Relaxed structures: NbRh5In4

Films of NbRh5In4 were cut with (110) or (101) faces. Each has the bulk's composition, and bare surfaces. Indices refer to the conventional cell of the ordered crystal (P4/mmm). On the tetragonal axes of the simpler crystal in which Nb and In aren't told apart, (110) is of the type {110} and (101) is of the type {501}. The in-plane lattice was held at the bulk's, and all atoms relaxed.

NbRh5In4 (P4/mmm), relaxed in PBEsol:
{"group": "P4/mmm", "cell": {"a": 3.032, "c": 17.48}, "sites": [["In", "2g", 0, 0, 0.2018], ["In", "2g", 0, 0, 0.4008], ["Nb", "1a", 0, 0, 0], ["Rh", "1d", 0.5, 0.5, 0.5], ["Rh", "2h", 0.5, 0.5, 0.0988], ["Rh", "2h", 0.5, 0.5, 0.3016]]}

The (110) surface of NbRh5In4 (P4/mmm), 8.6 Å film, relaxed in r2SCAN:
40
Lattice="17.4031 0 0 0 4.3312 0 0 0 19.431" pbc="T T F"
In 3.473 2.166 6.221
In 6.988 2.166 6.207
In 10.415 2.166 6.207
In 13.93 2.166 6.221
Rh 5.296 0 6.486
Rh 8.702 0 6.494
Rh 12.107 0 6.486
Rh 1.635 0 6.735
Rh 15.768 0 6.735
Nb 0 2.166 6.918
In 3.645 0 8.575
In 7.01 0 8.593
In 10.393 0 8.593
In 13.758 0 8.575
Rh 5.317 2.166 8.619
Rh 8.702 2.166 8.62
Rh 12.086 2.166 8.619
Rh 1.886 2.166 8.679
Rh 15.517 2.166 8.679
Nb 0 0 8.809
Nb 0 2.166 10.622
Rh 1.886 0 10.752
Rh 5.317 0 10.812
Rh 8.702 0 10.811
Rh 12.086 0 10.812
Rh 15.517 0 10.752
In 7.01 2.166 10.838
In 10.393 2.166 10.838
In 3.645 2.166 10.856
In 13.758 2.166 10.856
Nb 0 0 12.513
Rh 1.635 2.166 12.696
Rh 15.768 2.166 12.696
Rh 5.296 2.166 12.945
Rh 8.702 2.166 12.937
Rh 12.107 2.166 12.945
In 3.473 0 13.21
In 6.988 0 13.224
In 10.415 0 13.224
In 13.93 0 13.21

The (110) surface of NbRh5In4 (P4/mmm), 8.6 Å film, relaxed in PBEsol:
40
Lattice="17.48 0 0 0 4.2874 0 0 0 19.431" pbc="T T F"
In 7.015 2.144 6.246
In 10.465 2.144 6.246
In 3.485 2.144 6.252
In 13.995 2.144 6.252
Rh 5.307 0 6.529
Rh 8.74 0 6.54
Rh 12.173 0 6.529
Rh 1.648 0 6.755
Rh 15.832 0 6.755
Nb 0 2.144 6.908
In 3.64 0 8.592
In 7.032 0 8.611
In 10.448 0 8.611
In 13.84 0 8.592
Rh 5.322 2.144 8.627
Rh 8.74 2.144 8.631
Rh 12.158 2.144 8.627
Rh 1.858 2.144 8.687
Rh 15.622 2.144 8.687
Nb 0 0 8.8
Nb 0 2.144 10.631
Rh 1.858 0 10.744
Rh 15.622 0 10.744
Rh 5.322 0 10.804
Rh 8.74 0 10.799
Rh 12.158 0 10.804
In 3.64 2.144 10.839
In 7.032 2.144 10.82
In 10.448 2.144 10.82
In 13.84 2.144 10.839
Nb 0 0 12.523
Rh 1.648 2.144 12.676
Rh 15.832 2.144 12.676
Rh 5.307 2.144 12.902
Rh 8.74 2.144 12.891
Rh 12.173 2.144 12.902
In 3.485 0 13.179
In 7.015 0 13.185
In 10.465 0 13.185
In 13.995 0 13.179

The (101) surface of NbRh5In4 (P4/mmm), 11.9 Å film, relaxed in r2SCAN:
40
Lattice="17.6705 0 0 0 3.0626 0 0 0 24.3577" pbc="T T F"
In 10.329 0 6.34
Rh 0.901 1.531 6.788
In 13.872 0 6.998
Rh 4.919 1.531 7.185
Rh 8.61 1.531 7.684
In 2.915 0 7.997
Nb 17.122 0 8.111
Rh 11.827 1.531 8.107
In 6.555 0 8.607
Rh 15.06 1.531 8.974
In 9.874 0 9.471
Rh 0.972 1.531 9.58
Rh 4.508 1.531 9.932
In 13.046 0 10.094
Rh 7.886 1.531 10.625
Nb 16.553 0 10.863
In 2.615 0 11.183
Rh 11.12 1.531 11.352
In 5.925 0 11.766
Rh 14.506 1.531 11.925
Rh 0.585 1.531 12.433
In 9.165 0 12.592
Rh 3.971 1.531 13.005
In 12.475 0 13.175
Nb 16.208 0 13.495
Rh 7.205 1.531 13.733
In 2.045 0 14.264
Rh 10.582 1.531 14.425
Rh 14.118 1.531 14.778
In 5.216 0 14.887
Rh 0.03 1.531 15.384
In 8.535 0 15.751
Nb 15.639 0 16.246
Rh 3.263 1.531 16.251
In 12.175 0 16.36
Rh 6.48 1.531 16.674
Rh 10.172 1.531 17.173
In 1.219 0 17.359
Rh 14.189 1.531 17.569
In 4.762 0 18.018

The (101) surface of NbRh5In4 (P4/mmm), 11.9 Å film, relaxed in PBEsol:
40
Lattice="17.7409 0 0 0 3.0316 0 0 0 24.3577" pbc="T T F"
In 10.371 0 6.396
Rh 0.89 1.516 6.816
In 13.924 0 7.043
Rh 4.911 1.516 7.23
Rh 8.647 1.516 7.74
In 2.891 0 8.013
Nb 17.148 0 8.116
Rh 11.88 1.516 8.149
In 6.58 0 8.631
Rh 15.098 1.516 9.025
In 9.929 0 9.513
Rh 0.922 1.516 9.589
Rh 4.509 1.516 9.932
In 13.089 0 10.135
Rh 7.929 1.516 10.644
Nb 16.607 0 10.859
In 2.603 0 11.16
Rh 11.171 1.516 11.392
In 5.945 0 11.749
Rh 14.58 1.516 11.943
Rh 0.57 1.516 12.415
In 9.206 0 12.609
Rh 3.979 1.516 12.966
In 12.548 0 13.198
Nb 16.285 0 13.499
Rh 7.222 1.516 13.714
In 2.061 0 14.223
Rh 10.642 1.516 14.426
In 5.222 0 14.845
Rh 14.229 1.516 14.769
Rh 0.052 1.516 15.333
In 8.571 0 15.727
Nb 15.744 0 16.241
Rh 3.271 1.516 16.208
In 12.259 0 16.345
Rh 6.503 1.516 16.618
Rh 10.239 1.516 17.128
In 1.226 0 17.315
Rh 14.261 1.516 17.542
In 4.78 0 17.962
